Relaxed structures: Ge7Si

In Ge7Si, one Si atom in 4 was replaced by P or Mn. All runs used one cell of 32 atoms, in which the atoms and the lattice relaxed.

P substituting for Si in Ge7Si (P3m1), 1 in 4, spin-polarized, relaxed in PBEsol (GPAW):
{"group": "P3m1", "cell": {"a": 8.01, "c": 13.008}, "sites": [["Ge", "1a", 0, 0, 0.6602], ["Ge", "1b", "1/3", "2/3", 0.1533], ["Ge", "1b", "1/3", "2/3", 0.3456], ["Ge", "1c", "2/3", "1/3", 0.0933], ["Ge", "1c", "2/3", "1/3", 0.4053], ["Ge", "1c", "2/3", "1/3", 0.5932], ["Ge", "1c", "2/3", "1/3", 0.905], ["Ge", "3d", 0.1659, 0.3318, 0.0916], ["Ge", "3d", 0.1661, 0.3323, 0.4082], ["Ge", "3d", 0.167, 0.3341, 0.5974], ["Ge", "3d", 0.1685, 0.3371, 0.9024], ["Ge", "3d", 0.3325, 0.1663, 0.3448], ["Ge", "3d", 0.333, 0.1665, 0.1548], ["Ge", "3d", 0.5011, 0.0021, 0.6577], ["P", "1a", 0, 0, 0.8453], ["Si", "3d", 0.5021, 0.0042, 0.8427]]}
